Relaxed structures: Cd2SeTe

In Cd2SeTe, every Cd atom was replaced by Zn or Hg. Each began in the structure of Cd2SeTe, and the atoms and the lattice relaxed within its symmetry.

Cd2SeTe (Pmm2), relaxed in r2SCAN (our DFT code):
{"group": "Pmm2", "cell": {"a": 4.501, "b": 4.501, "c": 18.918}, "sites": [["Cd", "1a", 0, 0, 0.331], ["Cd", "1a", 0, 0, 0.6652], ["Cd", "1a", 0, 0, 0.9978], ["Cd", "1d", 0.5, 0.5, 0.1516], ["Cd", "1d", 0.5, 0.5, 0.5103], ["Cd", "1d", 0.5, 0.5, 0.844], ["Se", "1b", 0, 0.5, 0.0744], ["Se", "1c", 0.5, 0, 0.5878], ["Se", "1c", 0.5, 0, 0.9213], ["Te", "1b", 0, 0.5, 0.4207], ["Te", "1b", 0, 0.5, 0.7546], ["Te", "1c", 0.5, 0, 0.2412]]}

Cd2SeTe (Pmm2), relaxed in PBEsol (our DFT code):
{"group": "Pmm2", "cell": {"a": 4.457, "b": 4.457, "c": 18.75}, "sites": [["Cd", "1a", 0, 0, 0.3311], ["Cd", "1a", 0, 0, 0.6652], ["Cd", "1a", 0, 0, 0.9979], ["Cd", "1d", 0.5, 0.5, 0.152], ["Cd", "1d", 0.5, 0.5, 0.5101], ["Cd", "1d", 0.5, 0.5, 0.8438], ["Se", "1b", 0, 0.5, 0.0747], ["Se", "1c", 0.5, 0, 0.5876], ["Se", "1c", 0.5, 0, 0.9211], ["Te", "1b", 0, 0.5, 0.4206], ["Te", "1b", 0, 0.5, 0.7545], ["Te", "1c", 0.5, 0, 0.2415]]}

Cd2SeTe (Pmm2), relaxed in BEEF-vdW (VASP):
{"group": "Pmm2", "cell": {"a": 4.584, "b": 4.584, "c": 19.304}, "sites": [["Cd", "1a", 0, 0, 0.002], ["Cd", "1a", 0, 0, 0.3346], ["Cd", "1a", 0, 0, 0.669], ["Cd", "1d", 0.5, 0.5, 0.1565], ["Cd", "1d", 0.5, 0.5, 0.4902], ["Cd", "1d", 0.5, 0.5, 0.8477], ["Se", "1b", 0, 0.5, 0.0789], ["Se", "1b", 0, 0.5, 0.4124], ["Se", "1c", 0.5, 0, 0.9252], ["Te", "1b", 0, 0.5, 0.7584], ["Te", "1c", 0.5, 0, 0.2456], ["Te", "1c", 0.5, 0, 0.5795]]}

Zn2SeTe (Pmm2), relaxed in r2SCAN (our DFT code):
{"group": "Pmm2", "cell": {"a": 4.176, "b": 4.176, "c": 17.59}, "sites": [["Se", "1b", 0, 0.5, 0.0744], ["Se", "1c", 0.5, 0, 0.5878], ["Se", "1c", 0.5, 0, 0.9213], ["Te", "1b", 0, 0.5, 0.4207], ["Te", "1b", 0, 0.5, 0.7546], ["Te", "1c", 0.5, 0, 0.2412], ["Zn", "1a", 0, 0, 0.331], ["Zn", "1a", 0, 0, 0.6651], ["Zn", "1a", 0, 0, 0.9978], ["Zn", "1d", 0.5, 0.5, 0.1514], ["Zn", "1d", 0.5, 0.5, 0.5105], ["Zn", "1d", 0.5, 0.5, 0.8442]]}

Zn2SeTe (Pmm2), relaxed in PBEsol (our DFT code):
{"group": "Pmm2", "cell": {"a": 4.147, "b": 4.147, "c": 17.475}, "sites": [["Se", "1b", 0, 0.5, 0.0745], ["Se", "1c", 0.5, 0, 0.5877], ["Se", "1c", 0.5, 0, 0.9212], ["Te", "1b", 0, 0.5, 0.4207], ["Te", "1b", 0, 0.5, 0.7545], ["Te", "1c", 0.5, 0, 0.2414], ["Zn", "1a", 0, 0, 0.331], ["Zn", "1a", 0, 0, 0.665], ["Zn", "1a", 0, 0, 0.9979], ["Zn", "1d", 0.5, 0.5, 0.1516], ["Zn", "1d", 0.5, 0.5, 0.5104], ["Zn", "1d", 0.5, 0.5, 0.8441]]}

Zn2SeTe (Pmm2), relaxed in BEEF-vdW (VASP):
{"group": "Pmm2", "cell": {"a": 4.251, "b": 4.251, "c": 17.961}, "sites": [["Se", "1b", 0, 0.5, 0.0789], ["Se", "1b", 0, 0.5, 0.4124], ["Se", "1c", 0.5, 0, 0.9253], ["Te", "1b", 0, 0.5, 0.7585], ["Te", "1c", 0.5, 0, 0.2455], ["Te", "1c", 0.5, 0, 0.5794], ["Zn", "1a", 0, 0, 0.0021], ["Zn", "1a", 0, 0, 0.3348], ["Zn", "1a", 0, 0, 0.669], ["Zn", "1d", 0.5, 0.5, 0.1563], ["Zn", "1d", 0.5, 0.5, 0.49], ["Zn", "1d", 0.5, 0.5, 0.8479]]}

Hg2SeTe (Pmm2), relaxed in r2SCAN (our DFT code) (doubtful: two programs disagree under PBEsol):
{"group": "Pmm2", "cell": {"a": 4.527, "b": 4.527, "c": 19.004}, "sites": [["Hg", "1a", 0, 0, 0.3311], ["Hg", "1a", 0, 0, 0.6658], ["Hg", "1a", 0, 0, 0.998], ["Hg", "1d", 0.5, 0.5, 0.153], ["Hg", "1d", 0.5, 0.5, 0.5092], ["Hg", "1d", 0.5, 0.5, 0.8429], ["Se", "1b", 0, 0.5, 0.0751], ["Se", "1c", 0.5, 0, 0.5874], ["Se", "1c", 0.5, 0, 0.9209], ["Te", "1b", 0, 0.5, 0.4204], ["Te", "1b", 0, 0.5, 0.7543], ["Te", "1c", 0.5, 0, 0.2419]]}

Hg2SeTe (Pmm2), relaxed in PBEsol (our DFT code) (doubtful: two programs disagree under PBEsol):
{"group": "Pmm2", "cell": {"a": 4.486, "b": 4.486, "c": 18.846}, "sites": [["Hg", "1a", 0, 0, 0.3312], ["Hg", "1a", 0, 0, 0.6656], ["Hg", "1a", 0, 0, 0.998], ["Hg", "1d", 0.5, 0.5, 0.1533], ["Hg", "1d", 0.5, 0.5, 0.5091], ["Hg", "1d", 0.5, 0.5, 0.8428], ["Se", "1b", 0, 0.5, 0.0754], ["Se", "1c", 0.5, 0, 0.5873], ["Se", "1c", 0.5, 0, 0.9208], ["Te", "1b", 0, 0.5, 0.4203], ["Te", "1b", 0, 0.5, 0.7541], ["Te", "1c", 0.5, 0, 0.2422]]}

Hg2SeTe (Pmm2), relaxed in BEEF-vdW (VASP):
{"group": "Pmm2", "cell": {"a": 4.645, "b": 4.645, "c": 19.502}, "sites": [["Hg", "1a", 0, 0, 0.3312], ["Hg", "1a", 0, 0, 0.6659], ["Hg", "1a", 0, 0, 0.998], ["Hg", "1d", 0.5, 0.5, 0.1534], ["Hg", "1d", 0.5, 0.5, 0.5089], ["Hg", "1d", 0.5, 0.5, 0.8426], ["Se", "1b", 0, 0.5, 0.0754], ["Se", "1c", 0.5, 0, 0.5873], ["Se", "1c", 0.5, 0, 0.9207], ["Te", "1b", 0, 0.5, 0.4202], ["Te", "1b", 0, 0.5, 0.7542], ["Te", "1c", 0.5, 0, 0.2422]]}

Hg2SeTe (Pmm2), held on the lattice of Cd2SeTe, relaxed in r2SCAN (our DFT code):
{"group": "Pmm2", "cell": {"a": 4.501, "b": 4.501, "c": 18.919}, "sites": [["Hg", "1a", 0, 0, 0.3311], ["Hg", "1a", 0, 0, 0.6657], ["Hg", "1a", 0, 0, 0.998], ["Hg", "1d", 0.5, 0.5, 0.1529], ["Hg", "1d", 0.5, 0.5, 0.5093], ["Hg", "1d", 0.5, 0.5, 0.843], ["Se", "1b", 0, 0.5, 0.0751], ["Se", "1c", 0.5, 0, 0.5874], ["Se", "1c", 0.5, 0, 0.9209], ["Te", "1b", 0, 0.5, 0.4204], ["Te", "1b", 0, 0.5, 0.7543], ["Te", "1c", 0.5, 0, 0.2419]]}

Hg2SeTe (Pmm2), held on the lattice of Cd2SeTe, relaxed in PBEsol (our DFT code):
{"group": "Pmm2", "cell": {"a": 4.457, "b": 4.457, "c": 18.75}, "sites": [["Hg", "1a", 0, 0, 0.3312], ["Hg", "1a", 0, 0, 0.6656], ["Hg", "1a", 0, 0, 0.998], ["Hg", "1d", 0.5, 0.5, 0.1532], ["Hg", "1d", 0.5, 0.5, 0.5092], ["Hg", "1d", 0.5, 0.5, 0.8429], ["Se", "1b", 0, 0.5, 0.0753], ["Se", "1c", 0.5, 0, 0.5873], ["Se", "1c", 0.5, 0, 0.9208], ["Te", "1b", 0, 0.5, 0.4203], ["Te", "1b", 0, 0.5, 0.7542], ["Te", "1c", 0.5, 0, 0.2421]]}

Hg2SeTe (Pmm2), held on the lattice of Cd2SeTe, relaxed in BEEF-vdW (VASP):
{"group": "Pmm2", "cell": {"a": 4.584, "b": 4.584, "c": 19.302}, "sites": [["Hg", "1a", 0, 0, 0.3312], ["Hg", "1a", 0, 0, 0.6658], ["Hg", "1a", 0, 0, 0.998], ["Hg", "1d", 0.5, 0.5, 0.1533], ["Hg", "1d", 0.5, 0.5, 0.509], ["Hg", "1d", 0.5, 0.5, 0.8427], ["Se", "1b", 0, 0.5, 0.0754], ["Se", "1c", 0.5, 0, 0.5873], ["Se", "1c", 0.5, 0, 0.9208], ["Te", "1b", 0, 0.5, 0.4203], ["Te", "1b", 0, 0.5, 0.7542], ["Te", "1c", 0.5, 0, 0.2422]]}
